Relaxed structures: Li2SiTeO6

One point defect at a time was put into Li2SiTeO6: Li vacancy (6-fold site); Si vacancy. The perfect cell has 70 atoms. Its lattice was held, and the atoms relaxed.

Li2SiTeO6 (R3), relaxed in r2SCAN:
{"group": "R3", "cell": {"a": 4.892, "c": 14.24}, "sites": [["Li", "3a", 0, 0, 0.0024], ["Li", "3a", 0, 0, 0.2684], ["O", "9b", 0.0108, 0.3796, 0.2041], ["O", "9b", 0.0208, 0.7153, 0.3922], ["Si", "3a", 0, 0, 0.4705], ["Te", "3a", 0, 0, 0.7929]]}

Li2SiTeO6 (R3), relaxed in r2SCAN+D3(BJ):
{"group": "R3", "cell": {"a": 4.876, "c": 14.057}, "sites": [["Li", "3a", 0, 0, 0.7308], ["Li", "3a", 0, 0, 0.9993], ["O", "9b", 0.0456, 0.3436, 0.1282], ["O", "9b", 0.0478, 0.686, 0.2752], ["Si", "3a", 0, 0, 0.529], ["Te", "3a", 0, 0, 0.2076]]}

A neutral Li vacancy (6-fold site) in Li2SiTeO6 (R3), 70-atom cell, spin-polarized, relaxed in r2SCAN:
{"group": "R3", "cell": {"a": 12.944, "c": 14.24}, "sites": [["Li", "3a", 0, 0, 0.0029], ["Li", "9b", 0.0466, 0.2371, 0.6697], ["Li", "9b", 0.0482, 0.2383, 0.935], ["Li", "9b", 0.1409, 0.7144, 0.2686], ["Li", "9b", 0.1539, 0.7139, 0.9977], ["O", "9b", 0.0004, 0.6818, 0.7251], ["O", "9b", 0.0162, 0.335, 0.2047], ["O", "9b", 0.0303, 0.8895, 0.725], ["O", "9b", 0.0321, 0.5544, 0.2052], ["O", "9b", 0.0466, 0.5866, 0.5361], ["O", "9b", 0.0496, 0.9209, 0.396], ["O", "9b", 0.0629, 0.904, 0.059], ["O", "9b", 0.0645, 0.5735, 0.8702], ["O", "9b", 0.126, 0.3664, 0.0596], ["O", "9b", 0.1287, 0.0318, 0.5394], ["O", "9b", 0.1407, 0.0619, 0.8704], ["O", "9b", 0.1447, 0.3972, 0.7238], ["O", "9b", 0.1572, 0.3784, 0.3929], ["O", "9b", 0.1653, 0.0519, 0.2041], ["Si", "3a", 0, 0, 0.4706], ["Si", "9b", 0.0472, 0.2379, 0.1372], ["Si", "9b", 0.1431, 0.7147, 0.4702], ["Te", "3a", 0, 0, 0.7924], ["Te", "9b", 0.0473, 0.2379, 0.4611], ["Te", "9b", 0.1423, 0.7142, 0.7917]]}

A neutral Li vacancy (6-fold site) in Li2SiTeO6 (R3), 70-atom cell, spin-polarized, relaxed in PBEsol:
{"group": "R3", "cell": {"a": 12.983, "c": 14.288}, "sites": [["Li", "3a", 0, 0, 0.0038], ["Li", "9b", 0.0464, 0.2371, 0.6705], ["Li", "9b", 0.0481, 0.2382, 0.9342], ["Li", "9b", 0.141, 0.7144, 0.2677], ["Li", "9b", 0.1539, 0.7141, 0.9982], ["O", "9b", 0, 0.6818, 0.7248], ["O", "9b", 0.0161, 0.3348, 0.2051], ["O", "9b", 0.0302, 0.889, 0.7246], ["O", "9b", 0.0318, 0.5546, 0.2056], ["O", "9b", 0.0469, 0.5868, 0.5364], ["O", "9b", 0.0492, 0.921, 0.3959], ["O", "9b", 0.0634, 0.9043, 0.0585], ["O", "9b", 0.0644, 0.5732, 0.8705], ["O", "9b", 0.126, 0.3661, 0.0593], ["O", "9b", 0.1285, 0.0319, 0.54], ["O", "9b", 0.141, 0.0621, 0.8707], ["O", "9b", 0.1441, 0.3973, 0.7232], ["O", "9b", 0.1577, 0.3787, 0.3926], ["O", "9b", 0.1652, 0.0517, 0.2044], ["Si", "3a", 0, 0, 0.4709], ["Si", "9b", 0.047, 0.2378, 0.137], ["Si", "9b", 0.143, 0.7146, 0.47], ["Te", "3a", 0, 0, 0.7924], ["Te", "9b", 0.0474, 0.2379, 0.4613], ["Te", "9b", 0.1426, 0.7144, 0.7918]]}

A neutral Li vacancy (6-fold site) in Li2SiTeO6 (R3), 70-atom cell, spin-polarized, relaxed in r2SCAN+D3(BJ):
{"group": "R3", "cell": {"a": 12.9, "c": 14.057}, "sites": [["Li", "3a", 0, 0, 0.0012], ["Li", "9b", 0.0468, 0.2374, 0.668], ["Li", "9b", 0.0483, 0.2384, 0.936], ["Li", "9b", 0.1413, 0.7144, 0.2694], ["Li", "9b", 0.1527, 0.7139, 0.9967], ["O", "9b", 0, 0.6814, 0.7245], ["O", "9b", 0.0161, 0.3353, 0.2056], ["O", "9b", 0.0308, 0.8895, 0.7243], ["O", "9b", 0.0325, 0.5546, 0.206], ["O", "9b", 0.0465, 0.5864, 0.5373], ["O", "9b", 0.0492, 0.9205, 0.3947], ["O", "9b", 0.0629, 0.9044, 0.0584], ["O", "9b", 0.0642, 0.5736, 0.8713], ["O", "9b", 0.1263, 0.3661, 0.0588], ["O", "9b", 0.1289, 0.0321, 0.5397], ["O", "9b", 0.1406, 0.0617, 0.8714], ["O", "9b", 0.1442, 0.3968, 0.7233], ["O", "9b", 0.1574, 0.379, 0.3921], ["O", "9b", 0.1648, 0.0519, 0.2053], ["Si", "3a", 0, 0, 0.4702], ["Si", "9b", 0.0472, 0.2378, 0.1379], ["Si", "9b", 0.143, 0.7147, 0.4707], ["Te", "3a", 0, 0, 0.792], ["Te", "9b", 0.0473, 0.2379, 0.4604], ["Te", "9b", 0.1424, 0.7142, 0.7916]]}

A neutral Si vacancy in Li2SiTeO6 (R3), 70-atom cell, spin-polarized, relaxed in r2SCAN:
{"group": "R3", "cell": {"a": 12.944, "c": 14.24}, "sites": [["Li", "3a", 0, 0, 0.0026], ["Li", "3a", 0, 0, 0.2873], ["Li", "9b", 0.046, 0.2367, 0.9361], ["Li", "9b", 0.0462, 0.2352, 0.6673], ["Li", "9b", 0.1322, 0.7107, 0.2704], ["Li", "9b", 0.1406, 0.7181, 0.0015], ["O", "9b", 0.0047, 0.6864, 0.7243], ["O", "9b", 0.0197, 0.3383, 0.2032], ["O", "9b", 0.0315, 0.8908, 0.7271], ["O", "9b", 0.0334, 0.5571, 0.2019], ["O", "9b", 0.0451, 0.5849, 0.5377], ["O", "9b", 0.0535, 0.9148, 0.3811], ["O", "9b", 0.0618, 0.9018, 0.0575], ["O", "9b", 0.0645, 0.575, 0.8692], ["O", "9b", 0.1267, 0.3669, 0.058], ["O", "9b", 0.1411, 0.063, 0.8722], ["O", "9b", 0.1418, 0.3966, 0.725], ["O", "9b", 0.1565, 0.0356, 0.5528], ["O", "9b", 0.1587, 0.3813, 0.3931], ["O", "9b", 0.1601, 0.0478, 0.2029], ["Si", "9b", 0.0502, 0.2396, 0.1357], ["Si", "9b", 0.1427, 0.7136, 0.4709], ["Te", "3a", 0, 0, 0.7943], ["Te", "9b", 0.0501, 0.2347, 0.4551], ["Te", "9b", 0.1451, 0.7166, 0.7923]]}

A neutral Si vacancy in Li2SiTeO6 (R3), 70-atom cell, spin-polarized, relaxed in r2SCAN+D3(BJ):
{"group": "R3", "cell": {"a": 12.9, "c": 14.057}, "sites": [["Li", "3a", 0, 0, 0.001], ["Li", "3a", 0, 0, 0.2865], ["Li", "9b", 0.0458, 0.2371, 0.9367], ["Li", "9b", 0.0466, 0.236, 0.6663], ["Li", "9b", 0.1327, 0.7103, 0.2714], ["Li", "9b", 0.1401, 0.7184, 0.9997], ["O", "9b", 0.0041, 0.6858, 0.7239], ["O", "9b", 0.0204, 0.3391, 0.2043], ["O", "9b", 0.0318, 0.8905, 0.7263], ["O", "9b", 0.0339, 0.5571, 0.2031], ["O", "9b", 0.045, 0.5848, 0.5389], ["O", "9b", 0.0519, 0.9139, 0.3803], ["O", "9b", 0.0619, 0.9023, 0.0571], ["O", "9b", 0.0641, 0.575, 0.8703], ["O", "9b", 0.1271, 0.3669, 0.0571], ["O", "9b", 0.141, 0.0626, 0.8732], ["O", "9b", 0.1414, 0.3962, 0.7245], ["O", "9b", 0.154, 0.0362, 0.5522], ["O", "9b", 0.1585, 0.3813, 0.3924], ["O", "9b", 0.1601, 0.0478, 0.2041], ["Si", "9b", 0.0502, 0.24, 0.1364], ["Si", "9b", 0.1428, 0.7139, 0.4715], ["Te", "3a", 0, 0, 0.7938], ["Te", "9b", 0.0498, 0.234, 0.4547], ["Te", "9b", 0.1451, 0.7165, 0.7921]]}
